Relaxed structures: GeTiO4

One point defect at a time was put into GeTiO4: O vacancy (next to 1 Ge and 2 Ti); Ti vacancy; Li interstitial. The perfect cell has 24 atoms. Its lattice was held, and the atoms relaxed.

A neutral O vacancy (next to 1 Ge and 2 Ti) in GeTiO4 (Cmmm), 24-atom cell, relaxed in PBEsol (VASP):
{"group": "Imm2", "cell": {"a": 6.429, "b": 11.577, "c": 6.403}, "sites": [["Ge", "2a", 0, 0, 0.9893], ["Ge", "2b", 0, 0.5, 0.1081], ["Ge", "4d", 0, 0.2526, 0.9982], ["O", "2a", 0, 0, 0.2903], ["O", "2a", 0, 0, 0.6921], ["O", "2b", 0, 0.5, 0.6583], ["O", "4d", 0, 0.2482, 0.2957], ["O", "4d", 0, 0.2488, 0.6985], ["O", "8e", 0.1917, 0.376, 0.0031], ["O", "8e", 0.1922, 0.1249, 0.9902], ["Ti", "4d", 0, 0.1225, 0.4879], ["Ti", "4d", 0, 0.3678, 0.5137]]}

A neutral Ti vacancy in GeTiO4 (Cmmm), 24-atom cell, spin-polarized, relaxed in PBEsol (VASP):
{"group": "Immm", "cell": {"a": 6.403, "b": 6.429, "c": 11.577}, "sites": [["Ge", "4i", 0, 0, 0.1287], ["Ge", "4i", 0, 0, 0.3773], ["O", "4g", 0, 0.1789, 0], ["O", "4h", 0, 0.1929, 0.5], ["O", "8l", 0, 0.1933, 0.2501], ["O", "8m", 0.2013, 0.5, 0.3752], ["O", "8m", 0.2145, 0.5, 0.1329], ["Ti", "2b", 0, 0.5, 0.5], ["Ti", "4j", 0, 0.5, 0.2344]]}

A neutral Li interstitial in GeTiO4 (Cmmm), 24-atom cell, relaxed in PBEsol (VASP):
{"group": "C2", "cell": {"a": 9.073, "b": 11.577, "c": 6.403, "beta": 134.88}, "sites": [["Ge", "4c", 0.2481, 0.2492, 0.9989], ["Ge", "4c", 0.2483, 0.9958, 0.9992], ["Li", "2b", 0, 0.1221, 0.5], ["O", "4c", 0.0575, 0.1225, 0.829], ["O", "4c", 0.0577, 0.3737, 0.8206], ["O", "4c", 0.0578, 0.8714, 0.8208], ["O", "4c", 0.0625, 0.6225, 0.8212], ["O", "4c", 0.2304, 0.0015, 0.6812], ["O", "4c", 0.2305, 0.2435, 0.6812], ["O", "4c", 0.2362, 0.7493, 0.6911], ["O", "4c", 0.2362, 0.4958, 0.691], ["Ti", "4c", 0.2306, 0.6226, 0.4978], ["Ti", "4c", 0.2499, 0.8726, 0.5]]}
